Relaxed structures: Ba2NiWO6

In Ba2NiWO6, every Ni atom was replaced by Fe, Co or Pd. Each began in the structure of Ba2NiWO6, and the atoms and the lattice relaxed within its symmetry.

Ba2FeWO6 (Fm-3m), spin-polarized, relaxed in PBEsol (VASP):
{"group": "Fm-3m", "cell": {"a": 8.05}, "sites": [["Ba", "8c", 0.25, 0.25, 0.25], ["Fe", "4b", 0, 0, 0.5], ["O", "24e", 0, 0, 0.2415], ["W", "4a", 0, 0, 0]]}

Ba2PdWO6 (Fm-3m), relaxed in r2SCAN (VASP):
{"group": "Fm-3m", "cell": {"a": 8.259}, "sites": [["Ba", "8c", 0.25, 0.25, 0.25], ["O", "24e", 0, 0, 0.2334], ["Pd", "4b", 0, 0, 0.5], ["W", "4a", 0, 0, 0]]}

Ba2PdWO6 (Fm-3m), held on the lattice of Ba2NiWO6, relaxed in PBEsol (VASP):
{"group": "Fm-3m", "cell": {"a": 8.009}, "sites": [["Ba", "8c", 0.25, 0.25, 0.25], ["O", "24e", 0, 0, 0.2375], ["Pd", "4b", 0, 0, 0.5], ["W", "4a", 0, 0, 0]]}
